Relaxed structures: La4Cu4O4SSe3

In La4Cu4O4SSe3, every La atom was replaced by Sc, Y or Lu. Each began in the structure of La4Cu4O4SSe3, and the atoms and the lattice relaxed within its symmetry.

La4Cu4O4SSe3 (P4mm), relaxed in PBEsol:
{"group": "P4mm", "cell": {"a": 5.658, "c": 8.564}, "sites": [["Cu", "4d", 0.263, 0.263, 0.6365], ["La", "1a", 0, 0, 0.0004], ["La", "1b", 0.5, 0.5, 0.0017], ["La", "2c", 0, 0.5, 0.2903], ["O", "4d", 0.2501, 0.2501, 0.1456], ["S", "1b", 0.5, 0.5, 0.475], ["Se", "1a", 0, 0, 0.4807], ["Se", "2c", 0, 0.5, 0.8098]]}

Sc4Cu4O4SSe3 (P4mm), relaxed in r2SCAN:
{"group": "P4mm", "cell": {"a": 5.187, "c": 8.603}, "sites": [["Cu", "4d", 0.254, 0.254, 0.6359], ["O", "4d", 0.2504, 0.2504, 0.1462], ["S", "1b", 0.5, 0.5, 0.4546], ["Sc", "1a", 0, 0, 0.029], ["Sc", "1b", 0.5, 0.5, 0.0292], ["Sc", "2c", 0, 0.5, 0.2627], ["Se", "1a", 0, 0, 0.4475], ["Se", "2c", 0, 0.5, 0.8362]]}

Y4Cu4O4SSe3 (P4mm), relaxed in r2SCAN:
{"group": "P4mm", "cell": {"a": 5.458, "c": 8.634}, "sites": [["Cu", "4d", 0.2589, 0.2589, 0.6352], ["O", "4d", 0.2502, 0.2502, 0.1465], ["S", "1b", 0.5, 0.5, 0.4645], ["Se", "1a", 0, 0, 0.4641], ["Se", "2c", 0, 0.5, 0.8229], ["Y", "1a", 0, 0, 0.0165], ["Y", "1b", 0.5, 0.5, 0.0168], ["Y", "2c", 0, 0.5, 0.2761]]}

Lu4Cu4O4SSe3 (P4mm), relaxed in r2SCAN:
{"group": "P4mm", "cell": {"a": 5.359, "c": 8.623}, "sites": [["Cu", "4d", 0.2569, 0.2569, 0.635], ["Lu", "1a", 0, 0, 0.0194], ["Lu", "1b", 0.5, 0.5, 0.0196], ["Lu", "2c", 0, 0.5, 0.2735], ["O", "4d", 0.2503, 0.2503, 0.1466], ["S", "1b", 0.5, 0.5, 0.4604], ["Se", "1a", 0, 0, 0.4577], ["Se", "2c", 0, 0.5, 0.8279]]}

Lu4Cu4O4SSe3 (P4mm), held on the lattice of La4Cu4O4SSe3, relaxed in PBEsol:
{"group": "P4mm", "cell": {"a": 5.658, "c": 8.564}, "sites": [["Cu", "4d", 0.2627, 0.2627, 0.6301], ["Lu", "1a", 0, 0, 0.0311], ["Lu", "1b", 0.5, 0.5, 0.0305], ["Lu", "2c", 0, 0.5, 0.2665], ["O", "4d", 0.2506, 0.2506, 0.1489], ["S", "1b", 0.5, 0.5, 0.4668], ["Se", "1a", 0, 0, 0.4674], ["Se", "2c", 0, 0.5, 0.8209]]}

Lu4Cu4O4SSe3 (P4mm), held on the lattice of La4Cu4O4SSe3, relaxed in r2SCAN:
{"group": "P4mm", "cell": {"a": 5.717, "c": 8.736}, "sites": [["Cu", "4d", 0.2646, 0.2646, 0.6317], ["Lu", "1a", 0, 0, 0.0328], ["Lu", "1b", 0.5, 0.5, 0.0323], ["Lu", "2c", 0, 0.5, 0.2618], ["O", "4d", 0.2506, 0.2506, 0.148], ["S", "1b", 0.5, 0.5, 0.4674], ["Se", "1a", 0, 0, 0.4687], ["Se", "2c", 0, 0.5, 0.8215]]}
